Relaxed structures: WS2

In a sheet of WS2, one S atom in 24 was replaced by As or Br. All runs used one cell of 36 atoms, in which the atoms and the in-plane lattice relaxed.

As substituting for S in a sheet of WS2, 1 in 24, relaxed in r2SCAN (VASP):
36
Lattice="9.5579 5.5183 0 -9.5579 5.5183 0 0 0 16.1555" pbc="T T F"
As 0 1.839 6.288
S -7.963 4.597 6.525
S -4.779 4.599 6.527
S -1.593 4.601 6.525
S 1.593 4.601 6.525
S 4.779 4.599 6.527
S 7.963 4.597 6.525
S -6.37 7.357 6.525
S -3.186 7.358 6.526
S 0 7.357 6.527
S 3.186 7.358 6.526
S 6.37 7.357 6.525
W -1.591 0.921 8.078
W 1.591 0.921 8.078
W -3.187 3.679 8.085
W 0 3.677 8.078
W 3.187 3.679 8.085
W -4.777 6.439 8.087
W -1.595 6.439 8.087
W 1.595 6.439 8.087
W 4.777 6.439 8.087
W -3.186 9.195 8.087
W 0 9.196 8.085
W 3.186 9.195 8.087
S -3.188 1.842 9.644
S 0 1.839 9.622
S 3.188 1.842 9.644
S -4.778 4.598 9.644
S -1.597 4.599 9.644
S 1.597 4.599 9.644
S 4.778 4.598 9.644
S -3.186 7.358 9.648
S 0 7.359 9.644
S 3.186 7.358 9.648
S -1.591 10.114 9.644
S 1.591 10.114 9.644

Br substituting for S in a sheet of WS2, 1 in 24, relaxed in r2SCAN (VASP):
36
Lattice="9.594 5.5391 0 -9.594 5.5391 0 0 0 16.1555" pbc="T T F"
Br 0 1.846 6.247
S -4.786 4.61 6.544
S -1.614 4.647 6.528
S 1.614 4.647 6.528
S 4.786 4.61 6.544
S -6.362 7.383 6.528
S -3.198 7.385 6.546
S 0 7.398 6.544
S 3.198 7.385 6.546
S 6.362 7.383 6.528
S -1.618 10.126 6.528
S 1.618 10.126 6.528
W -6.39 3.697 8.093
W -3.185 3.685 8.087
W 3.185 3.685 8.087
W 6.39 3.697 8.093
W 0 3.762 8.073
W -7.935 6.428 8.073
W 7.935 6.428 8.073
W -4.798 6.455 8.093
W -1.592 6.465 8.093
W 1.592 6.465 8.093
W 4.798 6.455 8.093
W 0 9.246 8.087
S 0 1.846 9.535
S -7.986 4.622 9.643
S -4.783 4.608 9.644
S -1.59 4.62 9.643
S 1.59 4.62 9.643
S 4.783 4.608 9.644
S 7.986 4.622 9.643
S -6.397 7.375 9.643
S -3.198 7.385 9.647
S 0 7.401 9.644
S 3.198 7.385 9.647
S 6.397 7.375 9.643
